Relaxed structures: NaSn2As2

Biaxial strain was applied to NaSn2As2 in the (0001) plane. Positive strain is tensile. The atoms and the rest of the lattice relaxed, so that the only stress is the imposed one.

NaSn2As2 (R-3m), unstable to distortion according to a learned potential, relaxed in r2SCAN (VASP):
{"group": "R-3m", "cell": {"a": 4.027, "c": 27.655}, "sites": [["As", "6c", 0, 0, 0.4065], ["Na", "3a", 0, 0, 0], ["Sn", "6c", 0, 0, 0.2112]]}

NaSn2As2 (R-3m), -1.5% biaxial strain in the (0001) plane, relaxed in r2SCAN (VASP):
{"group": "R-3m", "cell": {"a": 3.967, "c": 27.881}, "sites": [["As", "6c", 0, 0, 0.4065], ["Na", "3a", 0, 0, 0], ["Sn", "6c", 0, 0, 0.2109]]}

NaSn2As2 (R-3m), -1.5% biaxial strain in the (0001) plane, relaxed in PBEsol (VASP):
{"group": "R-3m", "cell": {"a": 3.944, "c": 27.787}, "sites": [["As", "6c", 0, 0, 0.4071], ["Na", "3a", 0, 0, 0], ["Sn", "6c", 0, 0, 0.2096]]}

NaSn2As2 (R-3m), -0.75% biaxial strain in the (0001) plane, relaxed in r2SCAN (VASP):
{"group": "R-3m", "cell": {"a": 3.997, "c": 27.768}, "sites": [["As", "6c", 0, 0, 0.4065], ["Na", "3a", 0, 0, 0], ["Sn", "6c", 0, 0, 0.2111]]}

NaSn2As2 (R-3m), -0.75% biaxial strain in the (0001) plane, relaxed in PBEsol (VASP):
{"group": "R-3m", "cell": {"a": 3.974, "c": 27.656}, "sites": [["As", "6c", 0, 0, 0.4071], ["Na", "3a", 0, 0, 0], ["Sn", "6c", 0, 0, 0.2097]]}

NaSn2As2 (R-3m), +0.75% biaxial strain in the (0001) plane, relaxed in r2SCAN (VASP):
{"group": "R-3m", "cell": {"a": 4.058, "c": 27.531}, "sites": [["As", "6c", 0, 0, 0.4065], ["Na", "3a", 0, 0, 0], ["Sn", "6c", 0, 0, 0.2114]]}

NaSn2As2 (R-3m), +0.75% biaxial strain in the (0001) plane, relaxed in PBEsol (VASP):
{"group": "R-3m", "cell": {"a": 4.034, "c": 27.359}, "sites": [["As", "6c", 0, 0, 0.4069], ["Na", "3a", 0, 0, 0], ["Sn", "6c", 0, 0, 0.2102]]}

NaSn2As2 (R-3m), +1.5% biaxial strain in the (0001) plane, relaxed in r2SCAN (VASP):
{"group": "R-3m", "cell": {"a": 4.088, "c": 27.4}, "sites": [["As", "6c", 0, 0, 0.4064], ["Na", "3a", 0, 0, 0], ["Sn", "6c", 0, 0, 0.2116]]}

NaSn2As2 (R-3m), +1.5% biaxial strain in the (0001) plane, relaxed in PBEsol (VASP):
{"group": "R-3m", "cell": {"a": 4.064, "c": 27.183}, "sites": [["As", "6c", 0, 0, 0.4069], ["Na", "3a", 0, 0, 0], ["Sn", "6c", 0, 0, 0.2103]]}

NaSn2As2 (R-3m), +1.5% biaxial strain in the (0001) plane, other dimensions held, relaxed in r2SCAN (VASP):
{"group": "R-3m", "cell": {"a": 4.088, "c": 27.652}, "sites": [["As", "6c", 0, 0, 0.4067], ["Na", "3a", 0, 0, 0], ["Sn", "6c", 0, 0, 0.2116]]}

NaSn2As2 (R-3m), +1.5% biaxial strain in the (0001) plane, other dimensions held, relaxed in PBEsol (VASP):
{"group": "R-3m", "cell": {"a": 4.064, "c": 27.515}, "sites": [["As", "6c", 0, 0, 0.4074], ["Na", "3a", 0, 0, 0], ["Sn", "6c", 0, 0, 0.2102]]}
